Relaxed structures: ZrNBr

In ZrNBr, every Zr atom was replaced by Ti or Hf. Each began in the structure of ZrNBr, and the atoms and the lattice relaxed within its symmetry.

ZrNBr (R-3m), relaxed in rVV10 (VASP):
{"group": "R-3m", "cell": {"a": 3.681, "c": 29.469}, "sites": [["Br", "6c", 0, 0, 0.387], ["N", "6c", 0, 0, 0.1965], ["Zr", "6c", 0, 0, 0.122]]}

ZrNBr (R-3m), relaxed in LDA (our DFT code):
{"group": "R-3m", "cell": {"a": 3.595, "c": 28.792}, "sites": [["Br", "6c", 0, 0, 0.3878], ["N", "6c", 0, 0, 0.1964], ["Zr", "6c", 0, 0, 0.122]]}

ZrNBr (R-3m), relaxed in HSE06+D3(BJ) (our DFT code):
{"group": "R-3m", "cell": {"a": 3.603, "c": 28.689}, "sites": [["Br", "6c", 0, 0, 0.3868], ["N", "6c", 0, 0, 0.1965], ["Zr", "6c", 0, 0, 0.1217]]}

TiNBr (R-3m), relaxed in rVV10 (VASP):
{"group": "R-3m", "cell": {"a": 3.472, "c": 28.661}, "sites": [["Br", "6c", 0, 0, 0.39], ["N", "6c", 0, 0, 0.1957], ["Ti", "6c", 0, 0, 0.1247]]}

TiNBr (R-3m), relaxed in LDA (our DFT code):
{"group": "R-3m", "cell": {"a": 3.379, "c": 28.007}, "sites": [["Br", "6c", 0, 0, 0.3908], ["N", "6c", 0, 0, 0.1957], ["Ti", "6c", 0, 0, 0.1246]]}

TiNBr (R-3m), relaxed in HSE06+D3(BJ) (our DFT code):
{"group": "R-3m", "cell": {"a": 3.391, "c": 27.797}, "sites": [["Br", "6c", 0, 0, 0.3897], ["N", "6c", 0, 0, 0.1955], ["Ti", "6c", 0, 0, 0.1243]]}

HfNBr (R-3m), relaxed in rVV10 (VASP):
{"group": "R-3m", "cell": {"a": 3.643, "c": 29.463}, "sites": [["Br", "6c", 0, 0, 0.3874], ["Hf", "6c", 0, 0, 0.1223], ["N", "6c", 0, 0, 0.1963]]}

HfNBr (R-3m), relaxed in LDA (our DFT code):
{"group": "R-3m", "cell": {"a": 3.561, "c": 28.82}, "sites": [["Br", "6c", 0, 0, 0.3882], ["Hf", "6c", 0, 0, 0.1223], ["N", "6c", 0, 0, 0.1963]]}

HfNBr (R-3m), relaxed in SCAN+rVV10 (VASP):
{"group": "R-3m", "cell": {"a": 3.585, "c": 29.286}, "sites": [["Br", "6c", 0, 0, 0.389], ["Hf", "6c", 0, 0, 0.123], ["N", "6c", 0, 0, 0.1959]]}

HfNBr (R-3m), relaxed in HSE06+D3(BJ) (our DFT code):
{"group": "R-3m", "cell": {"a": 3.582, "c": 28.745}, "sites": [["Br", "6c", 0, 0, 0.387], ["Hf", "6c", 0, 0, 0.1218], ["N", "6c", 0, 0, 0.1965]]}

TiNBr (R-3m), held on the lattice of ZrNBr, relaxed in rVV10 (VASP):
{"group": "R-3m", "cell": {"a": 3.681, "c": 29.47}, "sites": [["Br", "6c", 0, 0, 0.3976], ["N", "6c", 0, 0, 0.1936], ["Ti", "6c", 0, 0, 0.1282]]}

TiNBr (R-3m), held on the lattice of ZrNBr, relaxed in LDA (our DFT code):
{"group": "R-3m", "cell": {"a": 3.595, "c": 28.79}, "sites": [["Br", "6c", 0, 0, 0.3991], ["N", "6c", 0, 0, 0.1938], ["Ti", "6c", 0, 0, 0.1283]]}

TiNBr (R-3m), held on the lattice of ZrNBr, relaxed in HSE06+D3(BJ) (our DFT code):
{"group": "R-3m", "cell": {"a": 3.603, "c": 28.695}, "sites": [["Br", "6c", 0, 0, 0.3974], ["N", "6c", 0, 0, 0.1935], ["Ti", "6c", 0, 0, 0.128]]}
